Crystal record: As2Sb2SeSTe4 (Imm2)

As2Sb2SeSTe4 was built from BiSbSeTe2 (Imm2; itself made from Sb2Te3 by substitution) by replacing Bi by Ga, then replacing 50% of the Se by S in an ordered pattern, then replacing Ga by As.

The geometry is from PBEsol (VASP, 450 eV cutoff) under symmetry constraints. Values from the machine-learned potential PET-OMat-S follow a separate relaxation.

Computing times, on virtual CPUs of a shared server
Method | k-points | One run
PBEsol (VASP) | 8×8×8 | 4.2 min on 2 CPUs
PET-OMat-S | n/a | under 1 s on 1 CPU
One run is the wall time to compute the 10-atom cell from scratch, at fixed geometry with those k-points, plus any analysis of its bands, orbitals and charges, which differs between methods.

A machine-learned potential finds that this structure, once disturbed, distorts and gains at least 24 meV per atom. The density of states is a broadened average over interpolated bands, and can be 20% or more from the value at the Fermi level itself. In a related crystal, the density of states at E_F still moved on a denser k-mesh. The formation energy's elemental references include the S8 molecule.

The crystal is orthorhombic (Imm2). Its primitive cell in extended XYZ format, in Å:
10
Lattice="0 0 -4.1441 0 5.9998 0 10.5451 -2.9999 2.0721" pbc="T T T"
S 6.434 0 0
Se 10.477 3 0
Sb 8.272 0 -2.072
Sb 4.355 0 -2.072
Te 8.263 3 -2.072
Te 2.225 0 0
Te 4.166 3 -2.072
Te 0.005 3 -2.072
As 2.161 3 0
As 6.368 3 0

At 0 K, PET-OMat-S finds it unstable, with imaginary vibration at the zone centre (down to 102i cm⁻¹). In PBEsol it is unstable against its elements.

Property | PBEsol | PET-OMat-S
Formation energy (eV/atom) | 0.051 | 0.059
Volume per atom (Å³) | 26.22 | 27.76
Density of states at E_F (states/eV per atom) | 0.62 | n/a

It has no band gap in PBEsol.